Relaxed structures: Sc2AlGaO6

Biaxial strain was applied to Sc2AlGaO6 in the (010) plane. Positive strain is tensile. Indices refer to the conventional cell of the ordered crystal (Cm). The atoms and the rest of the lattice relaxed, so that the only stress is the imposed one.

Sc2AlGaO6 (Cm), -2.4% biaxial strain in the (010) plane, relaxed in PBE (VASP):
{"group": "Cm", "cell": {"a": 11.668, "b": 3.132, "c": 6.254, "beta": 106.83}, "sites": [["Al", "2a", 0.1541, 0.5, 0.3193], ["Ga", "2a", 0.3947, 0.5, 0.1913], ["O", "2a", 0.0223, 0.5, 0.7723], ["O", "2a", 0.1616, 0, 0.523], ["O", "2a", 0.1731, 0, 0.1509], ["O", "2a", 0.3009, 0.5, 0.8835], ["O", "2a", 0.3312, 0.5, 0.4388], ["O", "2a", 0.4851, 0, 0.226], ["Sc", "2a", 0.1292, 0, 0.825], ["Sc", "2a", 0.3477, 0, 0.6699]]}

Sc2AlGaO6 (Cm), -1.2% biaxial strain in the (010) plane, relaxed in PBE (VASP):
{"group": "Cm", "cell": {"a": 11.811, "b": 3.11, "c": 6.331, "beta": 106.83}, "sites": [["Al", "2a", 0.1538, 0.5, 0.3196], ["Ga", "2a", 0.3945, 0.5, 0.1916], ["O", "2a", 0.022, 0.5, 0.77], ["O", "2a", 0.1635, 0, 0.5249], ["O", "2a", 0.1701, 0, 0.1495], ["O", "2a", 0.3019, 0.5, 0.8851], ["O", "2a", 0.3304, 0.5, 0.4365], ["O", "2a", 0.4854, 0, 0.2287], ["Sc", "2a", 0.1301, 0, 0.8254], ["Sc", "2a", 0.3482, 0, 0.6687]]}

Sc2AlGaO6 (Cm), +1.2% biaxial strain in the (010) plane, relaxed in PBE (VASP):
{"group": "Cm", "cell": {"a": 12.098, "b": 3.071, "c": 6.485, "beta": 106.83}, "sites": [["Al", "2a", 0.1533, 0.5, 0.3201], ["Ga", "2a", 0.3943, 0.5, 0.1918], ["O", "2a", 0.0217, 0.5, 0.7666], ["O", "2a", 0.1656, 0, 0.1474], ["O", "2a", 0.1666, 0, 0.5279], ["O", "2a", 0.3038, 0.5, 0.8876], ["O", "2a", 0.3295, 0.5, 0.4331], ["O", "2a", 0.4858, 0, 0.2333], ["Sc", "2a", 0.131, 0, 0.8262], ["Sc", "2a", 0.3485, 0, 0.6662]]}

Sc2AlGaO6 (Cm), +2.4% biaxial strain in the (010) plane, relaxed in PBE (VASP):
{"group": "Cm", "cell": {"a": 12.242, "b": 3.055, "c": 6.562, "beta": 106.83}, "sites": [["Al", "2a", 0.1531, 0.5, 0.3203], ["Ga", "2a", 0.3942, 0.5, 0.1917], ["O", "2a", 0.0216, 0.5, 0.7654], ["O", "2a", 0.1639, 0, 0.1467], ["O", "2a", 0.1679, 0, 0.5288], ["O", "2a", 0.3045, 0.5, 0.8886], ["O", "2a", 0.3293, 0.5, 0.4321], ["O", "2a", 0.4859, 0, 0.2349], ["Sc", "2a", 0.1311, 0, 0.8266], ["Sc", "2a", 0.3485, 0, 0.6649]]}

Sc2AlGaO6 (Cm), +2.4% biaxial strain in the (010) plane, other dimensions held, relaxed in PBE (VASP):
{"group": "Cm", "cell": {"a": 12.242, "b": 3.089, "c": 6.562, "beta": 106.83}, "sites": [["Al", "2a", 0.1533, 0.5, 0.3198], ["Ga", "2a", 0.3954, 0.5, 0.192], ["O", "2a", 0.0217, 0.5, 0.7649], ["O", "2a", 0.1627, 0, 0.1464], ["O", "2a", 0.1682, 0, 0.5297], ["O", "2a", 0.3059, 0.5, 0.889], ["O", "2a", 0.3287, 0.5, 0.4312], ["O", "2a", 0.486, 0, 0.2366], ["Sc", "2a", 0.13, 0, 0.8262], ["Sc", "2a", 0.3481, 0, 0.6642]]}
